Relaxed structures: ScIn2Hf4N7

One point defect at a time was put into ScIn2Hf4N7: N vacancy (next to 6 Hf); In vacancy; Hf vacancy (site 1 of 2). The perfect cell has 28 atoms. Its lattice was held, and the atoms relaxed.

ScIn2Hf4N7 (C2/m), relaxed in r2SCAN:
{"group": "C2/m", "cell": {"a": 14.076, "b": 3.216, "c": 7.936, "beta": 111.8}, "sites": [["Hf", "4i", 0.0676, 0, 0.7011], ["Hf", "4i", 0.1373, 0.5, 0.4278], ["In", "4i", 0.2118, 0, 0.1383], ["N", "2d", 0, 0.5, 0.5], ["N", "4i", 0.0708, 0, 0.2153], ["N", "4i", 0.1398, 0.5, 0.9189], ["N", "4i", 0.2156, 0, 0.6386], ["Sc", "2b", 0, 0.5, 0]]}

ScIn2Hf4N7 (C2/m), relaxed in PBEsol:
{"group": "C2/m", "cell": {"a": 14.008, "b": 3.2, "c": 7.906, "beta": 111.79}, "sites": [["Hf", "4i", 0.0678, 0, 0.7013], ["Hf", "4i", 0.1378, 0.5, 0.4272], ["In", "4i", 0.2115, 0, 0.1381], ["N", "2d", 0, 0.5, 0.5], ["N", "4i", 0.0701, 0, 0.2153], ["N", "4i", 0.1391, 0.5, 0.9178], ["N", "4i", 0.2151, 0, 0.6378], ["Sc", "2b", 0, 0.5, 0]]}

A neutral N vacancy (next to 6 Hf) in ScIn2Hf4N7 (C2/m), 28-atom cell, relaxed in r2SCAN:
{"group": "P-1", "cell": {"a": 6.433, "b": 7.22, "c": 8.563, "alpha": 65.21, "beta": 67.94, "gamma": 77.13}, "sites": [["Hf", "2i", 0.1111, 0.7124, 0.4245], ["Hf", "2i", 0.1848, 0.8658, 0.7024], ["Hf", "2i", 0.322, 0.1365, 0.2973], ["Hf", "2i", 0.3955, 0.2738, 0.5717], ["In", "2i", 0.035, 0.5754, 0.1379], ["In", "2i", 0.4603, 0.4213, 0.8636], ["N", "1f", 0.5, 0, 0.5], ["N", "2i", 0.0703, 0.1436, 0.7857], ["N", "2i", 0.1374, 0.279, 0.0842], ["N", "2i", 0.2127, 0.4293, 0.3608], ["N", "2i", 0.2886, 0.5696, 0.6384], ["N", "2i", 0.3601, 0.7192, 0.917], ["N", "2i", 0.4288, 0.859, 0.2127], ["Sc", "2i", 0.2513, 0.9997, 0.9984]]}

A neutral N vacancy (next to 6 Hf) in ScIn2Hf4N7 (C2/m), 28-atom cell, relaxed in PBEsol:
{"group": "P-1", "cell": {"a": 6.4, "b": 7.184, "c": 8.529, "alpha": 65.23, "beta": 67.96, "gamma": 77.13}, "sites": [["Hf", "2i", 0.1122, 0.7105, 0.4236], ["Hf", "2i", 0.1861, 0.8648, 0.7036], ["Hf", "2i", 0.3233, 0.1377, 0.2963], ["Hf", "2i", 0.3951, 0.2742, 0.5723], ["In", "2i", 0.0345, 0.5762, 0.1379], ["In", "2i", 0.4604, 0.4199, 0.8636], ["N", "1f", 0.5, 0, 0.5], ["N", "2i", 0.0705, 0.1416, 0.7854], ["N", "2i", 0.1372, 0.2781, 0.0853], ["N", "2i", 0.2122, 0.4272, 0.3617], ["N", "2i", 0.2879, 0.5716, 0.638], ["N", "2i", 0.3607, 0.7204, 0.9154], ["N", "2i", 0.4273, 0.8613, 0.2131], ["Sc", "2i", 0.251, 0.9998, 0.999]]}

A neutral In vacancy in ScIn2Hf4N7 (C2/m), 28-atom cell, relaxed in r2SCAN:
27
Lattice="0 -6.433 0 7.0382 -1.6082 0.0076 -2.9556 -3.2165 7.3655" pbc="T T T"
Sc 0.093 -4.865 0.041
Sc 0.061 -1.585 0.014
N 4.982 -6.432 0.601
N 4.814 -3.207 0.592
In 2.555 -3.233 1.002
N 0.258 -6.451 1.644
N 0.349 -3.205 1.603
Hf 5.125 -7.99 2.132
Hf 5.133 -4.863 2.156
N 2.952 -8.116 2.769
N 2.978 -4.756 2.757
Hf 0.78 -7.991 3.074
Hf 0.766 -4.859 3.103
N -1.467 -4.799 3.655
N 5.553 -3.242 3.667
Hf 3.337 -6.43 4.179
Hf 3.342 -3.216 4.276
N 1.13 -6.435 4.666
N 1.125 -3.218 4.701
Hf -1.123 -6.422 5.163
Hf -1.093 -3.229 5.279
N 3.737 -8.03 5.778
N 3.767 -4.834 5.787
In 1.464 -8.084 6.435
In 1.44 -4.773 6.44
N -0.762 -7.976 6.654
N -0.793 -4.89 6.665

A neutral In vacancy in ScIn2Hf4N7 (C2/m), 28-atom cell, relaxed in PBEsol:
27
Lattice="0 -6.4002 0 7.004 -1.6 0.0069 -2.9419 -3.2001 7.3381" pbc="T T T"
Sc 0.092 -4.838 0.039
Sc 0.066 -1.576 0.013
N 4.957 -6.4 0.605
N 4.804 -3.191 0.595
In 2.54 -3.213 0.999
N 0.264 -6.416 1.63
N 0.337 -3.191 1.593
Hf 5.103 -7.956 2.124
Hf 5.11 -4.834 2.147
N 2.962 -4.742 2.741
N 2.942 -8.065 2.757
Hf 0.768 -7.956 3.067
Hf 0.764 -4.832 3.088
N 5.537 -6.378 3.647
N 5.525 -3.222 3.651
Hf 3.315 -6.397 4.171
Hf 3.327 -3.201 4.261
N 1.122 -6.401 4.648
N 1.116 -3.202 4.673
Hf -1.116 -6.391 5.142
Hf -1.087 -3.21 5.252
N 3.724 -7.987 5.759
N 3.751 -4.812 5.768
In 1.457 -8.045 6.414
In 1.433 -4.748 6.417
N -0.763 -7.94 6.633
N -0.794 -4.86 6.644

A neutral Hf vacancy (site 1 of 2) in ScIn2Hf4N7 (C2/m), 28-atom cell, relaxed in r2SCAN:
27
Lattice="0 -6.433 0 7.0382 -1.6082 0.0076 -2.9556 -3.2165 7.3655" pbc="T T T"
Sc -0.005 -4.827 0.058
N 4.836 -6.439 0.604
N 4.879 -3.209 0.582
In 2.578 -3.215 0.971
In 2.618 -6.438 1.074
N 0.326 -6.437 1.646
N 0.301 -3.214 1.649
Hf 5.131 -8.021 2.216
Hf 5.154 -4.851 2.211
N 2.924 -8.126 2.586
N 2.958 -4.733 2.6
Hf 0.766 -8.036 3.159
Hf 0.863 -4.872 3.175
N -1.374 -4.816 3.651
N 5.546 -3.217 3.692
Hf 3.365 -3.196 4.234
N 0.94 -6.43 4.682
N 1.106 -3.23 4.673
Hf -1.226 -6.394 5.179
Hf -1.191 -3.232 5.2
N 3.764 -8.146 5.888
N 3.806 -4.719 5.878
In 1.555 -7.994 6.278
In 1.585 -4.87 6.276
N -0.731 -8.056 6.767
N -0.775 -4.812 6.757
Sc 4.055 -6.428 7.311

A neutral Hf vacancy (site 1 of 2) in ScIn2Hf4N7 (C2/m), 28-atom cell, relaxed in PBEsol:
27
Lattice="0 -6.4002 0 7.004 -1.6 0.0069 -2.9419 -3.2001 7.3381" pbc="T T T"
Sc -0.003 -4.803 0.059
N 4.82 -6.405 0.603
N 4.861 -3.195 0.592
In 2.564 -3.198 0.972
In 2.604 -6.404 1.077
N 0.313 -6.405 1.629
N 0.295 -3.199 1.635
Hf 5.11 -7.982 2.201
Hf 5.132 -4.822 2.197
N 2.912 -8.08 2.59
N 2.947 -4.713 2.603
Hf 0.754 -7.995 3.146
Hf 0.847 -4.843 3.156
N -1.378 -4.793 3.639
N 5.511 -3.197 3.68
Hf 3.343 -3.185 4.22
N 0.938 -6.397 4.658
N 1.094 -3.214 4.652
Hf -1.217 -6.364 5.166
Hf -1.178 -3.214 5.18
N 3.751 -8.1 5.861
N 3.791 -4.699 5.852
In 1.581 -4.847 6.249
In 1.552 -7.953 6.251
N -0.731 -8.014 6.736
N -0.772 -4.786 6.728
Sc 4.039 -6.393 7.289
